Relaxed structures: TiRuIrPt

In TiRuIrPt, every Ir atom was replaced by Pd, Ag or Au. Each began in the structure of TiRuIrPt, and the atoms and the lattice relaxed within its symmetry.

TiRuIrPt (Pmmm), relaxed in PBEsol (our DFT code):
{"group": "Pmmm", "cell": {"a": 3.822, "b": 3.83, "c": 3.863}, "sites": [["Ir", "1d", 0.5, 0, 0.5], ["Pt", "1g", 0, 0.5, 0.5], ["Ru", "1f", 0.5, 0.5, 0], ["Ti", "1a", 0, 0, 0]]}

TiRuIrPt (Pmmm), relaxed in BEEF-vdW (VASP):
{"group": "Pmmm", "cell": {"a": 3.871, "b": 3.887, "c": 3.921}, "sites": [["Ir", "1d", 0.5, 0, 0.5], ["Pt", "1g", 0, 0.5, 0.5], ["Ru", "1f", 0.5, 0.5, 0], ["Ti", "1a", 0, 0, 0]]}

TiRuIrPt (Pmmm), relaxed in AM05 (Quantum ESPRESSO):
{"group": "Pmmm", "cell": {"a": 3.814, "b": 3.823, "c": 3.855}, "sites": [["Ir", "1d", 0.5, 0, 0.5], ["Pt", "1g", 0, 0.5, 0.5], ["Ru", "1f", 0.5, 0.5, 0], ["Ti", "1a", 0, 0, 0]]}

TiRuIrPt (Pmmm), relaxed in TPSS (VASP):
{"group": "Pmmm", "cell": {"a": 3.841, "b": 3.854, "c": 3.889}, "sites": [["Ir", "1d", 0.5, 0, 0.5], ["Pt", "1g", 0, 0.5, 0.5], ["Ru", "1f", 0.5, 0.5, 0], ["Ti", "1a", 0, 0, 0]]}

TiRuPdPt (Pmmm), relaxed in PBEsol (our DFT code):
{"group": "Pmmm", "cell": {"a": 3.784, "b": 3.809, "c": 3.952}, "sites": [["Pd", "1g", 0, 0.5, 0.5], ["Pt", "1d", 0.5, 0, 0.5], ["Ru", "1f", 0.5, 0.5, 0], ["Ti", "1a", 0, 0, 0]]}

TiRuPdPt (Pmmm), relaxed in BEEF-vdW (VASP):
{"group": "Pmmm", "cell": {"a": 3.848, "b": 3.882, "c": 4.013}, "sites": [["Pd", "1g", 0, 0.5, 0.5], ["Pt", "1d", 0.5, 0, 0.5], ["Ru", "1f", 0.5, 0.5, 0], ["Ti", "1a", 0, 0, 0]]}

TiRuPdPt (Pmmm), relaxed in AM05 (Quantum ESPRESSO):
{"group": "Pmmm", "cell": {"a": 3.782, "b": 3.803, "c": 3.945}, "sites": [["Pd", "1g", 0, 0.5, 0.5], ["Pt", "1d", 0.5, 0, 0.5], ["Ru", "1f", 0.5, 0.5, 0], ["Ti", "1a", 0, 0, 0]]}

TiRuPdPt (Pmmm), relaxed in TPSS (VASP):
{"group": "Pmmm", "cell": {"a": 3.803, "b": 3.836, "c": 3.979}, "sites": [["Pd", "1g", 0, 0.5, 0.5], ["Pt", "1d", 0.5, 0, 0.5], ["Ru", "1f", 0.5, 0.5, 0], ["Ti", "1a", 0, 0, 0]]}

TiRuAgPt (Pmmm), relaxed in PBEsol (our DFT code):
{"group": "Pmmm", "cell": {"a": 3.716, "b": 3.908, "c": 4.06}, "sites": [["Ag", "1g", 0, 0.5, 0.5], ["Pt", "1d", 0.5, 0, 0.5], ["Ru", "1f", 0.5, 0.5, 0], ["Ti", "1a", 0, 0, 0]]}

TiRuAgPt (Pmmm), relaxed in BEEF-vdW (VASP):
{"group": "Pmmm", "cell": {"a": 3.755, "b": 3.996, "c": 4.155}, "sites": [["Ag", "1g", 0, 0.5, 0.5], ["Pt", "1d", 0.5, 0, 0.5], ["Ru", "1f", 0.5, 0.5, 0], ["Ti", "1a", 0, 0, 0]]}

TiRuAgPt (Pmmm), relaxed in AM05 (Quantum ESPRESSO):
{"group": "Pmmm", "cell": {"a": 3.714, "b": 3.901, "c": 4.052}, "sites": [["Ag", "1g", 0, 0.5, 0.5], ["Pt", "1d", 0.5, 0, 0.5], ["Ru", "1f", 0.5, 0.5, 0], ["Ti", "1a", 0, 0, 0]]}

TiRuAgPt (Pmmm), relaxed in TPSS (VASP):
{"group": "Pmmm", "cell": {"a": 3.728, "b": 3.944, "c": 4.093}, "sites": [["Ag", "1g", 0, 0.5, 0.5], ["Pt", "1d", 0.5, 0, 0.5], ["Ru", "1f", 0.5, 0.5, 0], ["Ti", "1a", 0, 0, 0]]}

TiRuAuPt (Pmmm), relaxed in PBEsol (our DFT code):
{"group": "Pmmm", "cell": {"a": 3.773, "b": 3.897, "c": 4.031}, "sites": [["Au", "1g", 0, 0.5, 0.5], ["Pt", "1d", 0.5, 0, 0.5], ["Ru", "1f", 0.5, 0.5, 0], ["Ti", "1a", 0, 0, 0]]}

TiRuAuPt (Pmmm), relaxed in BEEF-vdW (VASP):
{"group": "Pmmm", "cell": {"a": 3.833, "b": 3.972, "c": 4.102}, "sites": [["Au", "1g", 0, 0.5, 0.5], ["Pt", "1d", 0.5, 0, 0.5], ["Ru", "1f", 0.5, 0.5, 0], ["Ti", "1a", 0, 0, 0]]}

TiRuAuPt (Pmmm), relaxed in AM05 (Quantum ESPRESSO):
{"group": "Pmmm", "cell": {"a": 3.766, "b": 3.891, "c": 4.024}, "sites": [["Au", "1g", 0, 0.5, 0.5], ["Pt", "1d", 0.5, 0, 0.5], ["Ru", "1f", 0.5, 0.5, 0], ["Ti", "1a", 0, 0, 0]]}

TiRuAuPt (Pmmm), relaxed in TPSS (VASP):
{"group": "Pmmm", "cell": {"a": 3.797, "b": 3.93, "c": 4.054}, "sites": [["Au", "1g", 0, 0.5, 0.5], ["Pt", "1d", 0.5, 0, 0.5], ["Ru", "1f", 0.5, 0.5, 0], ["Ti", "1a", 0, 0, 0]]}

TiRuAuPt (Pmmm), held on the lattice of TiRuIrPt, relaxed in r2SCAN (our DFT code):
{"group": "Pmmm", "cell": {"a": 3.839, "b": 3.849, "c": 3.887}, "sites": [["Au", "1d", 0.5, 0, 0.5], ["Pt", "1g", 0, 0.5, 0.5], ["Ru", "1f", 0.5, 0.5, 0], ["Ti", "1a", 0, 0, 0]]}

TiRuAuPt (Pmmm), held on the lattice of TiRuIrPt, relaxed in PBEsol (our DFT code):
{"group": "Pmmm", "cell": {"a": 3.822, "b": 3.83, "c": 3.863}, "sites": [["Au", "1d", 0.5, 0, 0.5], ["Pt", "1g", 0, 0.5, 0.5], ["Ru", "1f", 0.5, 0.5, 0], ["Ti", "1a", 0, 0, 0]]}

TiRuAuPt (Pmmm), held on the lattice of TiRuIrPt, relaxed in BEEF-vdW (VASP):
{"group": "Pmmm", "cell": {"a": 3.871, "b": 3.887, "c": 3.921}, "sites": [["Au", "1d", 0.5, 0, 0.5], ["Pt", "1g", 0, 0.5, 0.5], ["Ru", "1f", 0.5, 0.5, 0], ["Ti", "1a", 0, 0, 0]]}

TiRuAuPt (Pmmm), held on the lattice of TiRuIrPt, relaxed in AM05 (Quantum ESPRESSO):
{"group": "Pmmm", "cell": {"a": 3.814, "b": 3.823, "c": 3.855}, "sites": [["Au", "1d", 0.5, 0, 0.5], ["Pt", "1g", 0, 0.5, 0.5], ["Ru", "1f", 0.5, 0.5, 0], ["Ti", "1a", 0, 0, 0]]}

TiRuAuPt (Pmmm), held on the lattice of TiRuIrPt, relaxed in TPSS (VASP):
{"group": "Pmmm", "cell": {"a": 3.841, "b": 3.854, "c": 3.889}, "sites": [["Au", "1d", 0.5, 0, 0.5], ["Pt", "1g", 0, 0.5, 0.5], ["Ru", "1f", 0.5, 0.5, 0], ["Ti", "1a", 0, 0, 0]]}
